Nb3Co2In3 (P-62m)

This crystal was derived from Zr3Co2In3 (P-62m) by replacing Zr by Nb.

We optimised the atoms and lattice with plane-wave r2SCAN in our DFT code, keeping the symmetry. For comparison we relaxed it with the hybrid HSE06 (our DFT code) and PBEsol (our DFT code).

Computing times, on virtual CPUs of a shared AMD EPYC server
Method | k-points | One run
r2SCAN (our DFT code) | 6×6×12 | 2.4 min on 1 CPU
PBEsol (our DFT code) | 6×6×12 | 91 s on 1 CPU
r2SCAN (our DFT code, second run) | 6×6×12 | 92 s on 1 CPU
v2-sregTM (VASP) | 6×6×12 | not given
HSE06 (our DFT code) | 5×5×10 | 1.9 min on 8 CPUs
One run is the wall time to compute the 8-atom cell from scratch, at fixed geometry with those k-points, plus any analysis of its bands, orbitals and charges, which differs between methods.

r2SCAN tends to overstate a metal's moments. HSE06 tends to make a metal's bands too wide and its moments too large, so a GGA is often nearer to measurement. Bulk Nb3Co2In3 was computed with parallel spins. At its relaxed geometry under PBEsol, the lower of two antiparallel starts ends about 15 meV per magnetic atom higher, and no other order was tried. That test may not hold for r2SCAN, which finds much larger moments.

Method | Formation energy (eV/atom) | Spin moment per atom (μB) | Volume per atom (Å³) | Bulk modulus (GPa)
r2SCAN | −0.076 | 0.29 | 17.26 | n/a
HSE06 | −0.073 | 0.31 | 17.29 | n/a
PBEsol | −0.060 | 0.22 | 16.76 | 158

It has no band gap in r2SCAN, and the states at the Fermi level are mainly Nb d and Co d. It has none in HSE06 either.

At 0 K, r2SCAN finds no imaginary vibration at the zone centre, though the machine-learned potential MACE-MPA-0 finds it unstable, with imaginary vibration at the zone centre (down to 36i cm⁻¹).

The crystal is hexagonal (P-62m). Its primitive cell in JSON:
{"lattice_angstrom": [[7.1842, 0.0, 0.0], [-3.5921, 6.2217, 0.0], [0.0, 0.0, 3.089]], "species": ["Co", "Co", "Nb", "Nb", "Nb", "In", "In", "In"], "fractional": [[0.6667, 0.3333, 0.5], [0.3333, 0.6667, 0.5], [0.0, 0.5844, 0.0], [0.5844, 0.0, 0.0], [0.4156, 0.4156, 0.0], [0.0, 0.2393, 0.5], [0.2393, 0.0, 0.5], [0.7607, 0.7607, 0.5]]}